Relaxed structures: Zr3Co2PdAl3

One point defect at a time was put into Zr3Co2PdAl3: Al vacancy; Zr vacancy; Al-on-Zr antisite. The perfect cell has 27 atoms. Its lattice was held, and the atoms relaxed.

Zr3Co2PdAl3 (P31m), relaxed in r2SCAN:
{"group": "P31m", "cell": {"a": 6.98, "c": 3.476}, "sites": [["Al", "3c", 0, 0.2621, 0.5], ["Co", "2b", "1/3", "2/3", 0.5], ["Pd", "1a", 0, 0, 0.9999], ["Zr", "3c", 0, 0.5839, 0]]}

Zr3Co2PdAl3 (P31m), relaxed in PBEsol:
{"group": "P31m", "cell": {"a": 6.93, "c": 3.463}, "sites": [["Al", "3c", 0, 0.737, 0.5], ["Co", "2b", "1/3", "2/3", 0.5], ["Pd", "1a", 0, 0, 0.0001], ["Zr", "3c", 0, 0.4158, 0]]}

A neutral Al vacancy in Zr3Co2PdAl3 (P31m), 27-atom cell, relaxed in r2SCAN:
26
Lattice="6.9795 0 -3.4757 -3.4898 -6.0444 -3.4757 -3.4898 6.0444 -3.4757" pbc="T T T"
Al -1.775 0 -8.689
Al 0.89 -1.499 -8.548
Al 0.89 1.499 -8.548
Zr 2.092 -3.569 -6.95
Zr -1.453 -2.497 -6.917
Pd -6.891 0 -6.945
Zr -4.011 0 -6.935
Zr 2.996 0 -6.938
Zr -1.453 2.497 -6.917
Zr 2.092 3.569 -6.95
Pd -0.173 0 -6.723
Co 0.007 -4.066 -5.234
Co -3.579 -2.123 -5.19
Co 3.524 -2.037 -5.206
Al 0.976 -1.624 -5.222
Al 0.976 1.624 -5.222
Co 3.524 2.037 -5.206
Co -3.579 2.123 -5.19
Co 0.007 4.066 -5.234
Pd -0.22 0 -3.739
Zr -1.464 -2.618 -3.488
Zr 2.925 0 -3.526
Zr -1.464 2.618 -3.488
Al 0.881 -1.479 -1.875
Al 0.881 1.479 -1.875
Al -1.745 0 -1.752

A neutral Al vacancy in Zr3Co2PdAl3 (P31m), 27-atom cell, relaxed in PBEsol:
26
Lattice="6.9301 0 -3.4627 -3.4651 -6.0017 -3.4627 -3.4651 6.0017 -3.4627" pbc="T T T"
Al -1.769 0 -8.658
Al 0.885 -1.492 -8.514
Al 0.885 1.492 -8.514
Zr 2.079 -3.544 -6.925
Zr -1.447 -2.471 -6.884
Pd -6.843 0 -6.92
Zr -3.975 0 -6.897
Zr 2.987 0 -6.926
Zr -1.447 2.471 -6.884
Zr 2.079 3.544 -6.925
Pd -0.178 0 -6.688
Co 0.007 -4.039 -5.214
Co -3.547 -2.103 -5.178
Co 3.502 -2.025 -5.181
Al 0.974 -1.621 -5.199
Al 0.974 1.621 -5.199
Co 3.502 2.025 -5.181
Co -3.547 2.103 -5.178
Co 0.007 4.039 -5.214
Pd -0.232 0 -3.732
Zr -1.461 -2.595 -3.479
Zr 2.902 0 -3.513
Zr -1.461 2.595 -3.479
Al 0.878 -1.471 -1.872
Al 0.878 1.471 -1.872
Al -1.741 0 -1.743

A neutral Zr vacancy in Zr3Co2PdAl3 (P31m), 27-atom cell, relaxed in r2SCAN:
26
Lattice="6.9795 0 -3.4757 -3.4898 -6.0444 -3.4757 -3.4898 6.0444 -3.4757" pbc="T T T"
Pd -0.287 0 -10.141
Al 1.068 -1.603 -8.796
Al 1.068 1.603 -8.796
Al -2.348 0 -8.278
Pd -0.049 0 -7.22
Zr -1.464 -2.643 -6.998
Zr 2.965 0 -7.016
Zr -1.464 2.643 -6.998
Zr 2.028 -3.529 -6.929
Zr 2.028 3.529 -6.929
Al 0.882 -1.468 -5.352
Al -1.874 0 -5.414
Al 0.882 1.468 -5.352
Co 3.504 -1.968 -5.273
Co 3.504 1.968 -5.273
Co -0.006 -3.877 -5.219
Co -3.391 -2.121 -5.16
Al 5.208 0 -5.201
Co -3.391 2.121 -5.16
Co -0.006 3.877 -5.219
Al -2.517 -4.583 -4.989
Al -2.517 4.583 -4.989
Zr -1.366 -2.416 -3.487
Zr 2.904 0 -3.546
Zr -1.366 2.416 -3.487
Pd 0.082 0 -3.448

A neutral Zr vacancy in Zr3Co2PdAl3 (P31m), 27-atom cell, relaxed in PBEsol:
26
Lattice="6.9301 0 -3.4627 -3.4651 -6.0017 -3.4627 -3.4651 6.0017 -3.4627" pbc="T T T"
Pd -0.313 0 -10.091
Al 1.07 -1.588 -8.774
Al 1.07 1.588 -8.774
Al -2.358 0 -8.227
Pd -0.051 0 -7.194
Zr -1.449 -2.62 -6.973
Zr 2.941 0 -6.994
Zr -1.449 2.62 -6.973
Zr 2.008 -3.503 -6.905
Zr 2.008 3.503 -6.905
Al -1.866 0 -5.389
Co 3.48 -1.959 -5.256
Al 0.885 -1.458 -5.331
Al 0.885 1.458 -5.331
Co 3.48 1.959 -5.256
Co -0.007 -3.842 -5.2
Al 5.16 0 -5.187
Co -0.007 3.842 -5.2
Co -3.362 -2.112 -5.143
Co -3.362 2.112 -5.143
Al -2.49 -4.555 -4.963
Al -2.49 4.555 -4.963
Zr -1.35 -2.398 -3.475
Zr 2.884 0 -3.532
Zr -1.35 2.398 -3.475
Pd 0.08 0 -3.434

A neutral Al-on-Zr antisite in Zr3Co2PdAl3 (P31m), 27-atom cell, relaxed in r2SCAN:
27
Lattice="6.9795 0 -3.4757 -3.4898 -6.0444 -3.4757 -3.4898 6.0444 -3.4757" pbc="T T T"
Pd 0.01 0 -10.285
Al 0.984 -1.641 -8.687
Al 0.984 1.641 -8.687
Al -1.955 0 -8.523
Pd 0.062 0 -7.055
Zr -1.417 -2.573 -6.956
Zr 2.988 0 -7.009
Zr -1.417 2.573 -6.956
Zr 2.027 -3.556 -6.91
Al -4.234 0 -6.932
Zr 2.027 3.556 -6.91
Al -1.871 0 -5.427
Co -3.468 -2.018 -5.305
Al 0.925 -1.552 -5.253
Al 0.925 1.552 -5.253
Co -3.468 2.018 -5.305
Al -2.616 -4.492 -5.176
Co 3.505 -1.979 -5.215
Al 5.195 0 -5.156
Co 3.505 1.979 -5.215
Al -2.616 4.492 -5.176
Co -0.015 -4.027 -5.131
Co -0.015 4.027 -5.131
Zr -1.454 -2.483 -3.508
Pd -0.033 0 -3.513
Zr -1.454 2.483 -3.508
Zr 2.897 0 -3.439

A neutral Al-on-Zr antisite in Zr3Co2PdAl3 (P31m), 27-atom cell, relaxed in PBEsol:
27
Lattice="6.9301 0 -3.4627 -3.4651 -6.0017 -3.4627 -3.4651 6.0017 -3.4627" pbc="T T T"
Pd 0.013 0 -10.267
Al 0.97 -1.633 -8.657
Al 0.97 1.633 -8.657
Al -1.926 0 -8.512
Pd 0.065 0 -7.019
Zr 2.964 0 -6.983
Zr 2.011 -3.529 -6.886
Zr -1.403 -2.545 -6.929
Al -4.197 0 -6.911
Zr -1.403 2.545 -6.929
Zr 2.011 3.529 -6.886
Al -1.851 0 -5.388
Co -3.445 -2 -5.286
Co -3.445 2 -5.286
Al -2.595 -4.443 -5.162
Co 3.479 -1.967 -5.195
Al 0.921 -1.548 -5.223
Al 0.921 1.548 -5.223
Co 3.479 1.967 -5.195
Al -2.595 4.443 -5.162
Co -0.014 -3.998 -5.113
Al 5.141 0 -5.135
Co -0.014 3.998 -5.113
Zr -1.445 -2.466 -3.493
Pd -0.035 0 -3.489
Zr -1.445 2.466 -3.493
Zr 2.872 0 -3.42
